Relaxed structures: C26H20N2O4S4

In C26H20N2O4S4, every S atom was replaced by Se or Te. Each began in the structure of C26H20N2O4S4, and the atoms and the lattice relaxed within its symmetry.

C26H20N2O4S4 (C2/c), relaxed in rVV10 (our DFT code):
{"group": "C2/c", "cell": {"a": 7.295, "b": 7.726, "c": 42.579, "beta": 92.91}, "sites": [["C", "8f", 0.0258, 0.0279, 0.0858], ["C", "8f", 0.0445, 0.2898, 0.3835], ["C", "8f", 0.0589, 0.0127, 0.8863], ["C", "8f", 0.0673, 0.2708, 0.5624], ["C", "8f", 0.0836, 0.0911, 0.5623], ["C", "8f", 0.0976, 0.1377, 0.3695], ["C", "8f", 0.0994, 0.4389, 0.3648], ["C", "8f", 0.1377, 0.3497, 0.5357], ["C", "8f", 0.1474, 0.4772, 0.7869], ["C", "8f", 0.1859, 0.1843, 0.3397], ["C", "8f", 0.2091, 0.233, 0.5146], ["C", "8f", 0.2273, 0.0265, 0.6846], ["C", "8f", 0.2421, 0.3424, 0.7669], ["H", "8f", 0.0082, 0.3402, 0.5817], ["H", "8f", 0.0182, 0.4259, 0.7952], ["H", "8f", 0.0882, 0.1442, 0.8791], ["H", "8f", 0.1051, 0.0969, 0.6917], ["H", "8f", 0.113, 0.4062, 0.273], ["H", "8f", 0.1258, 0.1089, 0.2408], ["H", "8f", 0.1378, 0.489, 0.5318], ["H", "8f", 0.1585, 0.3096, 0.7456], ["H", "8f", 0.1815, 0.0919, 0.1722], ["H", "8f", 0.2311, 0.2775, 0.2197], ["N", "8f", 0.1844, 0.367, 0.3387], ["O", "8f", 0.0827, 0.4052, 0.8697], ["O", "8f", 0.2463, 0.0896, 0.3197], ["S", "8f", 0.0569, 0.2528, 0.0817], ["S", "8f", 0.1884, 0.0209, 0.5285]]}

C26H20N2O4S4 (C2/c), relaxed in r2SCAN+D3(BJ) (our DFT code):
{"group": "C2/c", "cell": {"a": 7.365, "b": 7.725, "c": 42.299, "beta": 92.93}, "sites": [["C", "8f", 0.028, 0.0262, 0.0857], ["C", "8f", 0.0436, 0.2861, 0.3838], ["C", "8f", 0.0561, 0.0146, 0.8865], ["C", "8f", 0.0696, 0.2709, 0.5624], ["C", "8f", 0.086, 0.0922, 0.5622], ["C", "8f", 0.0959, 0.1349, 0.3697], ["C", "8f", 0.099, 0.4344, 0.3651], ["C", "8f", 0.1391, 0.3493, 0.5357], ["C", "8f", 0.1462, 0.4831, 0.7873], ["C", "8f", 0.184, 0.1817, 0.34], ["C", "8f", 0.2096, 0.2332, 0.5147], ["C", "8f", 0.2299, 0.0315, 0.6842], ["C", "8f", 0.2397, 0.3497, 0.7672], ["H", "8f", 0.0103, 0.3396, 0.5817], ["H", "8f", 0.0195, 0.4318, 0.7957], ["H", "8f", 0.0846, 0.1455, 0.8793], ["H", "8f", 0.1098, 0.1016, 0.6912], ["H", "8f", 0.1122, 0.4005, 0.2735], ["H", "8f", 0.1305, 0.1014, 0.2404], ["H", "8f", 0.139, 0.4876, 0.5317], ["H", "8f", 0.1571, 0.3175, 0.7459], ["H", "8f", 0.1851, 0.0863, 0.1719], ["H", "8f", 0.2338, 0.2696, 0.2195], ["N", "8f", 0.1835, 0.363, 0.3392], ["O", "8f", 0.0833, 0.4113, 0.8699], ["O", "8f", 0.2439, 0.0884, 0.3201], ["S", "8f", 0.057, 0.249, 0.0817], ["S", "8f", 0.1896, 0.0233, 0.5286]]}

C26H20N2O4Se4 (C2/c), relaxed in rVV10 (our DFT code):
{"group": "C2/c", "cell": {"a": 7.266, "b": 7.815, "c": 43.658, "beta": 90.13}, "sites": [["C", "8f", 0.0178, 0.3255, 0.3804], ["C", "8f", 0.0298, 0.0222, 0.3839], ["C", "8f", 0.0583, 0.0538, 0.0883], ["C", "8f", 0.0707, 0.1724, 0.3674], ["C", "8f", 0.0792, 0.4697, 0.3615], ["C", "8f", 0.1023, 0.2429, 0.5657], ["C", "8f", 0.1117, 0.0653, 0.5651], ["C", "8f", 0.1406, 0.4544, 0.7857], ["C", "8f", 0.1606, 0.3271, 0.5389], ["C", "8f", 0.1673, 0.2136, 0.338], ["C", "8f", 0.2191, 0.2251, 0.5148], ["C", "8f", 0.2363, 0.0049, 0.6872], ["C", "8f", 0.2389, 0.3237, 0.7654], ["H", "8f", 0.0117, 0.401, 0.7947], ["H", "8f", 0.0542, 0.3098, 0.5862], ["H", "8f", 0.0631, 0.1063, 0.876], ["H", "8f", 0.104, 0.4305, 0.2726], ["H", "8f", 0.1157, 0.0785, 0.6948], ["H", "8f", 0.1308, 0.1246, 0.2433], ["H", "8f", 0.1553, 0.2886, 0.7454], ["H", "8f", 0.159, 0.4659, 0.5367], ["H", "8f", 0.1871, 0.1115, 0.1757], ["H", "8f", 0.2299, 0.2938, 0.2217], ["N", "8f", 0.1699, 0.3941, 0.3363], ["O", "8f", 0.063, 0.3754, 0.8657], ["O", "8f", 0.2307, 0.1163, 0.3188], ["Se", "8f", 0.1015, 0.2939, 0.0824], ["Se", "8f", 0.2038, 0.0106, 0.0264]]}

C26H20N2O4Se4 (C2/c), relaxed in r2SCAN+D3(BJ) (our DFT code):
{"group": "C2/c", "cell": {"a": 7.346, "b": 7.814, "c": 43.249, "beta": 90.34}, "sites": [["C", "8f", 0.0184, 0.3206, 0.3808], ["C", "8f", 0.0293, 0.0191, 0.3842], ["C", "8f", 0.0578, 0.0517, 0.088], ["C", "8f", 0.0705, 0.1684, 0.3677], ["C", "8f", 0.0805, 0.4642, 0.3619], ["C", "8f", 0.1017, 0.2437, 0.5656], ["C", "8f", 0.1118, 0.0671, 0.5648], ["C", "8f", 0.1401, 0.4609, 0.7862], ["C", "8f", 0.1602, 0.3276, 0.5388], ["C", "8f", 0.1667, 0.21, 0.3384], ["C", "8f", 0.219, 0.2253, 0.5149], ["C", "8f", 0.237, 0.3321, 0.7657], ["C", "8f", 0.2381, 0.0109, 0.6867], ["H", "8f", 0.0144, 0.4068, 0.7953], ["H", "8f", 0.0524, 0.3097, 0.586], ["H", "8f", 0.0618, 0.1089, 0.8765], ["H", "8f", 0.1031, 0.4245, 0.2731], ["H", "8f", 0.1202, 0.0845, 0.6942], ["H", "8f", 0.1353, 0.1158, 0.2429], ["H", "8f", 0.1549, 0.2977, 0.7456], ["H", "8f", 0.1583, 0.4655, 0.5365], ["H", "8f", 0.1894, 0.1046, 0.1751], ["H", "8f", 0.2319, 0.285, 0.2215], ["N", "8f", 0.1697, 0.3889, 0.3368], ["O", "8f", 0.0653, 0.3826, 0.866], ["O", "8f", 0.2293, 0.1142, 0.3192], ["Se", "8f", 0.0978, 0.2886, 0.0823], ["Se", "8f", 0.2046, 0.0065, 0.0265]]}

C26H20N2O4Se4 (C2/c), relaxed in SCAN+rVV10 (VASP):
{"group": "C2/c", "cell": {"a": 7.246, "b": 7.759, "c": 43.122, "beta": 90.58}, "sites": [["C", "8f", 0.0189, 0.3213, 0.3803], ["C", "8f", 0.0293, 0.0176, 0.3836], ["C", "8f", 0.0578, 0.0507, 0.0885], ["C", "8f", 0.0711, 0.1681, 0.3672], ["C", "8f", 0.0808, 0.4649, 0.3613], ["C", "8f", 0.1037, 0.2461, 0.5659], ["C", "8f", 0.1119, 0.0684, 0.5651], ["C", "8f", 0.1395, 0.4598, 0.7855], ["C", "8f", 0.1624, 0.3295, 0.5389], ["C", "8f", 0.1671, 0.2098, 0.3379], ["C", "8f", 0.2192, 0.2256, 0.5149], ["C", "8f", 0.2364, 0.0098, 0.6873], ["C", "8f", 0.2373, 0.3293, 0.7652], ["H", "8f", 0.0118, 0.406, 0.7947], ["H", "8f", 0.0554, 0.3133, 0.5864], ["H", "8f", 0.0615, 0.1116, 0.8758], ["H", "8f", 0.1023, 0.4248, 0.2723], ["H", "8f", 0.1166, 0.0841, 0.6948], ["H", "8f", 0.1332, 0.1183, 0.2435], ["H", "8f", 0.1539, 0.2937, 0.745], ["H", "8f", 0.1619, 0.4685, 0.5365], ["H", "8f", 0.1872, 0.1068, 0.1757], ["H", "8f", 0.231, 0.2882, 0.2217], ["N", "8f", 0.1705, 0.3895, 0.3363], ["O", "8f", 0.0652, 0.38, 0.8655], ["O", "8f", 0.2303, 0.1127, 0.3186], ["Se", "8f", 0.0986, 0.2891, 0.0826], ["Se", "8f", 0.2031, 0.0076, 0.0268]]}

C26H20N2O4Te4 (C2/c), relaxed in rVV10 (our DFT code):
{"group": "C2/c", "cell": {"a": 7.5, "b": 8.745, "c": 41.125, "beta": 91.92}, "sites": [["C", "8f", 0.0028, 0.3771, 0.8814], ["C", "8f", 0.0123, 0.1006, 0.6163], ["C", "8f", 0.0555, 0.2401, 0.632], ["C", "8f", 0.0688, 0.4937, 0.1378], ["C", "8f", 0.0899, 0.1114, 0.9127], ["C", "8f", 0.1233, 0.1646, 0.4298], ["C", "8f", 0.1424, 0.0081, 0.4347], ["C", "8f", 0.1473, 0.4134, 0.2153], ["C", "8f", 0.1657, 0.2644, 0.4558], ["C", "8f", 0.1663, 0.2778, 0.662], ["C", "8f", 0.2283, 0.2085, 0.4856], ["C", "8f", 0.2327, 0.0299, 0.8117], ["C", "8f", 0.24, 0.2879, 0.2356], ["H", "8f", 0.0226, 0.3695, 0.2041], ["H", "8f", 0.058, 0.0094, 0.1259], ["H", "8f", 0.0762, 0.2109, 0.4063], ["H", "8f", 0.1119, 0.4894, 0.7308], ["H", "8f", 0.1221, 0.0406, 0.3019], ["H", "8f", 0.1356, 0.1707, 0.7526], ["H", "8f", 0.1456, 0.3872, 0.4529], ["H", "8f", 0.1556, 0.2479, 0.2552], ["H", "8f", 0.1758, 0.1284, 0.8243], ["H", "8f", 0.2275, 0.3109, 0.7796], ["N", "8f", 0.1713, 0.439, 0.6635], ["O", "8f", 0.0519, 0.3553, 0.1335], ["O", "8f", 0.2378, 0.1906, 0.6816], ["Te", "8f", 0.1578, 0.3419, 0.9228], ["Te", "8f", 0.2478, 0.033, 0.9824]]}

C26H20N2O4Te4 (C2/c), relaxed in r2SCAN+D3(BJ) (our DFT code):
{"group": "C2/c", "cell": {"a": 7.53, "b": 8.748, "c": 41.485, "beta": 92.2}, "sites": [["C", "8f", 0.0022, 0.3668, 0.6175], ["C", "8f", 0.0138, 0.0921, 0.615], ["C", "8f", 0.0581, 0.2299, 0.6306], ["C", "8f", 0.075, 0.4942, 0.6368], ["C", "8f", 0.0865, 0.1054, 0.9137], ["C", "8f", 0.1212, 0.1688, 0.4307], ["C", "8f", 0.1398, 0.0131, 0.4355], ["C", "8f", 0.146, 0.4358, 0.2136], ["C", "8f", 0.1653, 0.2672, 0.4565], ["C", "8f", 0.1679, 0.266, 0.6604], ["C", "8f", 0.2276, 0.2092, 0.4857], ["C", "8f", 0.2318, 0.012, 0.8127], ["C", "8f", 0.2444, 0.3338, 0.238], ["H", "8f", 0.0335, 0.3751, 0.2022], ["H", "8f", 0.0573, 0.0179, 0.1244], ["H", "8f", 0.0728, 0.2148, 0.4077], ["H", "8f", 0.0924, 0.4636, 0.7255], ["H", "8f", 0.1244, 0.0603, 0.303], ["H", "8f", 0.148, 0.3896, 0.4539], ["H", "8f", 0.149, 0.1045, 0.7491], ["H", "8f", 0.1563, 0.291, 0.2561], ["H", "8f", 0.1728, 0.1112, 0.8241], ["H", "8f", 0.1969, 0.2645, 0.7739], ["N", "8f", 0.1754, 0.4255, 0.662], ["O", "8f", 0.0596, 0.3687, 0.1328], ["O", "8f", 0.2368, 0.1788, 0.6798], ["Te", "8f", 0.1478, 0.3338, 0.9234], ["Te", "8f", 0.2452, 0.0283, 0.982]]}

C26H20N2O4Se4 (C2/c), held on the lattice of C26H20N2O4S4, relaxed in rVV10 (our DFT code):
{"group": "C2/c", "cell": {"a": 7.297, "b": 7.724, "c": 42.592, "beta": 92.93}, "sites": [["C", "8f", 0.0307, 0.3255, 0.3798], ["C", "8f", 0.0416, 0.0189, 0.3838], ["C", "8f", 0.0449, 0.0526, 0.0883], ["C", "8f", 0.0826, 0.17, 0.3671], ["C", "8f", 0.0871, 0.246, 0.5649], ["C", "8f", 0.0915, 0.4701, 0.3607], ["C", "8f", 0.0997, 0.0666, 0.5649], ["C", "8f", 0.1448, 0.442, 0.7849], ["C", "8f", 0.1501, 0.3299, 0.5381], ["C", "8f", 0.1771, 0.2102, 0.3375], ["C", "8f", 0.2159, 0.2255, 0.5147], ["C", "8f", 0.2278, 0.0049, 0.6878], ["C", "8f", 0.2423, 0.3072, 0.7654], ["H", "8f", 0.021, 0.3866, 0.7946], ["H", "8f", 0.0336, 0.3143, 0.5849], ["H", "8f", 0.0726, 0.1115, 0.8761], ["H", "8f", 0.1002, 0.4468, 0.2704], ["H", "8f", 0.114, 0.0833, 0.696], ["H", "8f", 0.1336, 0.1385, 0.2444], ["H", "8f", 0.1472, 0.4701, 0.5354], ["H", "8f", 0.154, 0.2619, 0.7455], ["H", "8f", 0.1693, 0.1079, 0.1752], ["H", "8f", 0.2173, 0.3059, 0.2201], ["N", "8f", 0.1798, 0.3927, 0.3356], ["O", "8f", 0.077, 0.373, 0.8649], ["O", "8f", 0.2388, 0.1109, 0.3184], ["Se", "8f", 0.086, 0.2955, 0.0828], ["Se", "8f", 0.2032, 0.0119, 0.0271]]}

C26H20N2O4Se4 (C2/c), held on the lattice of C26H20N2O4S4, relaxed in r2SCAN+D3(BJ) (our DFT code):
{"group": "C2/c", "cell": {"a": 7.35, "b": 7.711, "c": 42.6, "beta": 92.97}, "sites": [["C", "8f", 0.028, 0.3172, 0.3804], ["C", "8f", 0.0371, 0.0122, 0.3845], ["C", "8f", 0.0481, 0.0476, 0.0879], ["C", "8f", 0.0787, 0.1621, 0.3678], ["C", "8f", 0.0896, 0.4612, 0.3614], ["C", "8f", 0.0909, 0.2497, 0.5646], ["C", "8f", 0.1029, 0.0709, 0.5645], ["C", "8f", 0.1431, 0.4609, 0.7855], ["C", "8f", 0.1528, 0.3323, 0.5378], ["C", "8f", 0.173, 0.2022, 0.3384], ["C", "8f", 0.2166, 0.2264, 0.5147], ["C", "8f", 0.2321, 0.0161, 0.6867], ["C", "8f", 0.2398, 0.3306, 0.7654], ["H", "8f", 0.02, 0.4045, 0.7945], ["H", "8f", 0.0379, 0.318, 0.5844], ["H", "8f", 0.0672, 0.1181, 0.877], ["H", "8f", 0.1012, 0.425, 0.2718], ["H", "8f", 0.1169, 0.0925, 0.6941], ["H", "8f", 0.1362, 0.114, 0.2434], ["H", "8f", 0.1505, 0.4717, 0.5349], ["H", "8f", 0.1547, 0.2907, 0.745], ["H", "8f", 0.1791, 0.0993, 0.1746], ["H", "8f", 0.2227, 0.2853, 0.221], ["N", "8f", 0.1768, 0.3834, 0.3366], ["O", "8f", 0.076, 0.3833, 0.8654], ["O", "8f", 0.234, 0.104, 0.3195], ["Se", "8f", 0.0857, 0.2878, 0.0827], ["Se", "8f", 0.2031, 0.0071, 0.0273]]}

C26H20N2O4Se4 (C2/c), held on the lattice of C26H20N2O4S4, relaxed in SCAN+rVV10 (VASP):
{"group": "C2/c", "cell": {"a": 7.242, "b": 7.658, "c": 42.176, "beta": 93.41}, "sites": [["C", "8f", 0.0345, 0.3231, 0.3802], ["C", "8f", 0.0429, 0.0515, 0.0881], ["C", "8f", 0.0433, 0.016, 0.3841], ["C", "8f", 0.0856, 0.1672, 0.3674], ["C", "8f", 0.0866, 0.2476, 0.5648], ["C", "8f", 0.0944, 0.4672, 0.3608], ["C", "8f", 0.0991, 0.0678, 0.5647], ["C", "8f", 0.1436, 0.4459, 0.785], ["C", "8f", 0.1503, 0.3313, 0.538], ["C", "8f", 0.1782, 0.2078, 0.3377], ["C", "8f", 0.2157, 0.2256, 0.5148], ["C", "8f", 0.2272, 0.0077, 0.6877], ["C", "8f", 0.2407, 0.3119, 0.7653], ["H", "8f", 0.0206, 0.3898, 0.7948], ["H", "8f", 0.0322, 0.316, 0.5848], ["H", "8f", 0.0727, 0.1153, 0.8763], ["H", "8f", 0.098, 0.442, 0.2705], ["H", "8f", 0.113, 0.0862, 0.6958], ["H", "8f", 0.1372, 0.1319, 0.2449], ["H", "8f", 0.1479, 0.4719, 0.5351], ["H", "8f", 0.1508, 0.265, 0.7454], ["H", "8f", 0.1693, 0.106, 0.175], ["H", "8f", 0.2155, 0.3008, 0.2202], ["N", "8f", 0.1811, 0.3898, 0.3357], ["O", "8f", 0.0798, 0.3754, 0.8648], ["O", "8f", 0.2385, 0.1083, 0.3184], ["Se", "8f", 0.0814, 0.293, 0.0828], ["Se", "8f", 0.2028, 0.01, 0.0273]]}
